Relaxed structures: AlN

Films of AlN with (110) faces were cut to different thicknesses. Each has the bulk's composition, and bare surfaces. The in-plane lattice was held at the bulk's, and all atoms relaxed.

The (110) surface of AlN (Fm-3m), 10.0 Å film, relaxed in PBEsol (VASP):
14
Lattice="2.8601 0 0 0 4.0448 0 0 0 21.5804" pbc="T T F"
N 1.43 0 6.54
Al 1.43 2.022 6.622
Al 0 0 7.842
N 0 2.022 7.916
N 1.43 0 9.367
Al 1.43 2.022 9.385
Al 0 0 10.79
N 0 2.022 10.79
N 1.43 0 12.213
Al 1.43 2.022 12.195
Al 0 0 13.738
N 0 2.022 13.665
N 1.43 0 15.04
Al 1.43 2.022 14.958

The (110) surface of AlN (Fm-3m), 15.7 Å film, relaxed in PBEsol (VASP):
22
Lattice="2.8601 0 0 0 4.0448 0 0 0 27.3007" pbc="T T F"
N 1.43 0 6.54
Al 1.43 2.022 6.624
Al 0 0 7.839
N 0 2.022 7.916
N 1.43 0 9.37
Al 1.43 2.022 9.392
Al 0 0 10.775
N 0 2.022 10.787
N 1.43 0 12.222
Al 1.43 2.022 12.226
Al 0 0 13.65
N 0 2.022 13.65
N 1.43 0 15.079
Al 1.43 2.022 15.075
Al 0 0 16.526
N 0 2.022 16.513
N 1.43 0 17.931
Al 1.43 2.022 17.909
N 0 2.022 19.385
Al 0 0 19.462
Al 1.43 2.022 20.676
N 1.43 0 20.76

The (110) surface of AlN (Fm-3m), 21.5 Å film, relaxed in PBEsol (VASP):
30
Lattice="2.8601 0 0 0 4.0448 0 0 0 33.021" pbc="T T F"
N 1.43 0 6.538
Al 1.43 2.022 6.622
Al 0 0 7.837
N 0 2.022 7.913
N 1.43 0 9.368
Al 1.43 2.022 9.39
Al 0 0 10.772
N 0 2.022 10.785
N 1.43 0 12.221
Al 1.43 2.022 12.225
Al 0 0 13.646
N 0 2.022 13.648
N 1.43 0 15.08
Al 1.43 2.022 15.081
Al 0 0 16.51
N 0 2.022 16.51
N 1.43 0 17.941
Al 1.43 2.022 17.94
Al 0 0 19.375
N 0 2.022 19.373
N 1.43 0 20.8
Al 1.43 2.022 20.796
Al 0 0 22.249
N 0 2.022 22.236
Al 1.43 2.022 23.631
N 1.43 0 23.653
N 0 2.022 25.107
Al 0 0 25.184
Al 1.43 2.022 26.399
N 1.43 0 26.483
